Crystal record: Al10Ga2C3 (C2)

This crystal was derived from Ga4C (R-3m; itself made from B4C by substitution) by replacing 83.3% of the Ga by Al in an ordered pattern.

Method
PBE: plane-wave DFT (GPAW), gave the structure
SevenNet-l3i5: machine-learned potential, relaxed for itself

Computing times, on virtual CPUs of a shared server
Method | k-points | One run
PBE (GPAW) | 5×5×5 | 5.3 min on 2 CPUs
SevenNet-l3i5 | n/a | under 1 s on 1 CPU
One run is the wall time to compute the 15-atom cell from scratch, at fixed geometry with those k-points, plus any analysis of its bands, orbitals and charges, which differs between methods.

The density of states is a broadened average over interpolated bands, and can be 20% or more from the value at the Fermi level itself. The formation energy's elemental references include diamond-cubic C.

Structure
data_Al10Ga2C3
_symmetry_space_group_name_H-M 'C2'
_symmetry_Int_Tables_number 5
_cell_length_a 12.553
_cell_length_b 7.571
_cell_length_c 7.397
_cell_angle_alpha 90
_cell_angle_beta 123.23
_cell_angle_gamma 90
loop_
_atom_site_label
_atom_site_fract_x
_atom_site_fract_y
_atom_site_fract_z
C1 0.0751 0.4997 0.4234
C2 0 0.4999 0.5
Al1 0.068 0.7051 0.2259
Al2 0.066 0.295 0.2248
Al3 0.227 0.0014 0.3604
Ga1 0.1665 0.1779 0.014
Al4 0.1687 0.8212 0.012
Al5 0.0101 0.9998 0.3424

Properties
Property | Method and value
Formation energy (eV/atom) | PBE gives 0.288, SevenNet-l3i5 gives 0.265
Volume per atom (Å³) | PBE gives 19.60, SevenNet-l3i5 gives 19.46
Bulk modulus (GPa) | SevenNet-l3i5 gives 53
Density of states within 0.4 eV of E_F (states/eV per atom) | PBE gives 0.19

It has no band gap in PBE.

Stability
At 0 K, SevenNet-l3i5 finds no imaginary vibration at the zone centre. In PBE it is unstable against its elements.